Computed properties of NbGeO4 (I-4m2)

This crystal was modelled from HfTiO4 (I-4m2; itself made from TiO2 by substitution) by replacing Ti by Si, then replacing Si by Ge, then replacing Hf by Nb.

We optimised the atoms and lattice with plane-wave LDA in Quantum ESPRESSO, keeping the symmetry. For comparison we relaxed it with the machine-learned potential PET-OMAD-S.

Computing times, on virtual CPUs of a shared server
Method | k-points | One run
LDA (Quantum ESPRESSO) | 10×10×10 | 90 s on 2 CPUs
r2SCAN (VASP) | 10×10×10 | not given
PET-OMAD-S | n/a | under 1 s on 1 CPU
One run is the wall time to compute the 6-atom cell from scratch, at fixed geometry with those k-points, plus any analysis of its bands, orbitals and charges, which differs between methods.

A machine-learned potential finds that this structure, once disturbed, distorts and gains at least 82 meV per atom. The density of states is a broadened average over interpolated bands, and can be 20% or more from the value at the Fermi level itself.

{"space_group": "I-4m2 (No. 119)", "abc_angstrom": [3.841, 3.841, 9.866], "angles": [90, 90, 90], "sites": [["O", "4f", 0.5, 0, 0.044], ["O", "4e", 0, 0, 0.2106], ["Ge", "2a", 0, 0, 0], ["Nb", "2d", 0.5, 0, 0.25]]}

Property | Method and value
Formation energy (eV/atom) | LDA gives −2.332
Volume per atom (Å³) | LDA gives 12.13, PET-OMAD-S gives 12.23
Bulk modulus (GPa) | PET-OMAD-S gives 141
Density of states at E_F (states/eV per atom) | LDA gives 0.38

It has no band gap in LDA, and the states at the Fermi level are mainly Nb d, Ge s and O p.

At 0 K, PET-OMAD-S finds no imaginary vibration in a supercell of 48 atoms.